Relaxed structures: MgZn5O6

In MgZn5O6, one Zn atom in 15 (site 1 of 5) was replaced by Al or Cu. All runs used one cell of 36 atoms, in which the atoms and the lattice relaxed.

Al substituting for Zn (site 1 of 5) in MgZn5O6 (P3m1), 1 in 15, relaxed in PBE (VASP):
{"group": "P31m", "cell": {"a": 5.695, "c": 15.82}, "sites": [["Al", "1a", 0, 0, 0.8332], ["Mg", "1a", 0, 0, 0.1705], ["Mg", "2b", "1/3", "2/3", 0.1676], ["O", "1a", 0, 0, 0.0436], ["O", "1a", 0, 0, 0.3699], ["O", "1a", 0, 0, 0.7191], ["O", "2b", "1/3", "2/3", 0.0392], ["O", "2b", "1/3", "2/3", 0.372], ["O", "2b", "1/3", "2/3", 0.7085], ["O", "3c", 0, 0.3023, 0.8707], ["O", "3c", 0, 0.331, 0.5407], ["O", "3c", 0, 0.3349, 0.2034], ["Zn", "1a", 0, 0, 0.4969], ["Zn", "2b", "1/3", "2/3", 0.4993], ["Zn", "2b", "1/3", "2/3", 0.8337], ["Zn", "3c", 0, 0.33, 0.0023], ["Zn", "3c", 0, 0.3339, 0.6662], ["Zn", "3c", 0, 0.335, 0.3313]]}

Cu substituting for Zn (site 1 of 5) in MgZn5O6 (P3m1), 1 in 15, spin-polarized, relaxed in PBE (VASP):
{"group": "P31m", "cell": {"a": 5.698, "c": 15.814}, "sites": [["Cu", "1a", 0, 0, 0.8347], ["Mg", "1a", 0, 0, 0.1687], ["Mg", "2b", "1/3", "2/3", 0.1683], ["O", "1a", 0, 0, 0.0424], ["O", "1a", 0, 0, 0.3719], ["O", "1a", 0, 0, 0.7067], ["O", "2b", "1/3", "2/3", 0.0419], ["O", "2b", "1/3", "2/3", 0.372], ["O", "2b", "1/3", "2/3", 0.7065], ["O", "3c", 0, 0.3333, 0.5394], ["O", "3c", 0, 0.3335, 0.2048], ["O", "3c", 0, 0.3354, 0.8735], ["Zn", "1a", 0, 0, 0.4993], ["Zn", "2b", "1/3", "2/3", 0.4994], ["Zn", "2b", "1/3", "2/3", 0.8336], ["Zn", "3c", 0, 0.3325, 0.667], ["Zn", "3c", 0, 0.3326, 0.0006], ["Zn", "3c", 0, 0.3334, 0.3317]]}
